Relaxed structures: HfZrAsP

One point defect at a time was put into HfZrAsP: Zr vacancy; P interstitial; N interstitial. The perfect cell has 28 atoms. Its lattice was held, and the atoms relaxed.

HfZrAsP (R3m), relaxed in PBEsol (VASP):
{"group": "R3m", "cell": {"a": 3.666, "c": 19.177}, "sites": [["As", "3a", 0, 0, 0.5766], ["Hf", "3a", 0, 0, 0.9999], ["P", "3a", 0, 0, 0.4064], ["Zr", "3a", 0, 0, 0.8164]]}

A neutral Zr vacancy in HfZrAsP (R3m), 28-atom cell, relaxed in r2SCAN (VASP):
{"group": "R3", "cell": {"a": 9.792, "c": 19.295}, "sites": [["As", "3a", 0, 0, 0.8505], ["As", "9b", 0.0479, 0.2403, 0.5173], ["As", "9b", 0.1421, 0.7146, 0.8521], ["Hf", "3a", 0, 0, 0.4341], ["Hf", "9b", 0.0487, 0.2403, 0.0966], ["Hf", "9b", 0.147, 0.7185, 0.4286], ["P", "3a", 0, 0, 0.0252], ["P", "9b", 0.0495, 0.2366, 0.6879], ["P", "9b", 0.1417, 0.712, 0.0226], ["Zr", "9b", 0.0446, 0.2375, 0.2777], ["Zr", "9b", 0.1472, 0.7143, 0.6113]]}

A neutral Zr vacancy in HfZrAsP (R3m), 28-atom cell, relaxed in PBEsol (VASP):
{"group": "R3", "cell": {"a": 9.699, "c": 19.177}, "sites": [["As", "3a", 0, 0, 0.7202], ["As", "9b", 0.0477, 0.809, 0.3857], ["As", "9b", 0.143, 0.4285, 0.7195], ["Hf", "3a", 0, 0, 0.139], ["Hf", "9b", 0.0515, 0.813, 0.8093], ["Hf", "9b", 0.1399, 0.4255, 0.1418], ["P", "3a", 0, 0, 0.5463], ["P", "9b", 0.0463, 0.8089, 0.2161], ["P", "9b", 0.1491, 0.4337, 0.5514], ["Zr", "9b", 0.0472, 0.813, 0.6263], ["Zr", "9b", 0.1412, 0.4289, 0.9601]]}

A neutral P interstitial in HfZrAsP (R3m), 28-atom cell, relaxed in r2SCAN (VASP):
{"group": "R3", "cell": {"a": 9.792, "c": 19.295}, "sites": [["As", "3a", 0, 0, 0.995], ["As", "9b", 0.0446, 0.2374, 0.662], ["As", "9b", 0.1142, 0.7216, 0.9967], ["Hf", "3a", 0, 0, 0.5745], ["Hf", "9b", 0.0453, 0.2298, 0.2435], ["Hf", "9b", 0.1506, 0.7197, 0.5705], ["P", "3a", 0, 0, 0.1652], ["P", "3a", 0, 0, 0.3332], ["P", "9b", 0.0497, 0.2412, 0.8336], ["P", "9b", 0.1444, 0.7163, 0.1678], ["Zr", "3a", 0, 0, 0.7561], ["Zr", "9b", 0.0497, 0.2389, 0.4205], ["Zr", "9b", 0.1502, 0.7208, 0.7573]]}

A neutral P interstitial in HfZrAsP (R3m), 28-atom cell, relaxed in PBEsol (VASP):
{"group": "R3", "cell": {"a": 9.699, "c": 19.177}, "sites": [["As", "3a", 0, 0, 0.4329], ["As", "9b", 0.0549, 0.7811, 0.0982], ["As", "9b", 0.1412, 0.429, 0.4327], ["Hf", "3a", 0, 0, 0.8546], ["Hf", "9b", 0.0533, 0.8174, 0.5249], ["Hf", "9b", 0.1474, 0.435, 0.8524], ["P", "3a", 0, 0, 0.0957], ["P", "3a", 0, 0, 0.263], ["P", "9b", 0.0494, 0.8104, 0.9282], ["P", "9b", 0.1419, 0.4256, 0.2624], ["Zr", "3a", 0, 0, 0.6721], ["Zr", "9b", 0.0538, 0.8172, 0.3373], ["Zr", "9b", 0.1447, 0.4289, 0.674]]}

A neutral N interstitial in HfZrAsP (R3m), 28-atom cell, relaxed in r2SCAN (VASP):
{"group": "R3", "cell": {"a": 9.792, "c": 19.295}, "sites": [["As", "3a", 0, 0, 0.5738], ["As", "9b", 0.0441, 0.2351, 0.2382], ["As", "9b", 0.1374, 0.716, 0.576], ["Hf", "3a", 0, 0, 0.1493], ["Hf", "9b", 0.0469, 0.2342, 0.8181], ["Hf", "9b", 0.1388, 0.7111, 0.1506], ["N", "3a", 0, 0, 0.8164], ["P", "3a", 0, 0, 0.7271], ["P", "9b", 0.0443, 0.2367, 0.4119], ["P", "9b", 0.1433, 0.7163, 0.744], ["Zr", "3a", 0, 0, 0.3331], ["Zr", "9b", 0.0495, 0.2383, 0.9994], ["Zr", "9b", 0.1378, 0.721, 0.3303]]}

A neutral N interstitial in HfZrAsP (R3m), 28-atom cell, relaxed in PBEsol (VASP):
{"group": "R3", "cell": {"a": 9.699, "c": 19.177}, "sites": [["As", "3a", 0, 0, 0.2876], ["As", "9b", 0.0493, 0.804, 0.9526], ["As", "9b", 0.1428, 0.4316, 0.2902], ["Hf", "3a", 0, 0, 0.7133], ["Hf", "9b", 0.0443, 0.8055, 0.3783], ["Hf", "9b", 0.1448, 0.431, 0.7113], ["N", "3a", 0, 0, 0.0426], ["P", "3a", 0, 0, 0.133], ["P", "9b", 0.049, 0.8098, 0.7858], ["P", "9b", 0.1411, 0.4306, 0.1177], ["Zr", "3a", 0, 0, 0.529], ["Zr", "9b", 0.0544, 0.8057, 0.1978], ["Zr", "9b", 0.1442, 0.4284, 0.5295]]}
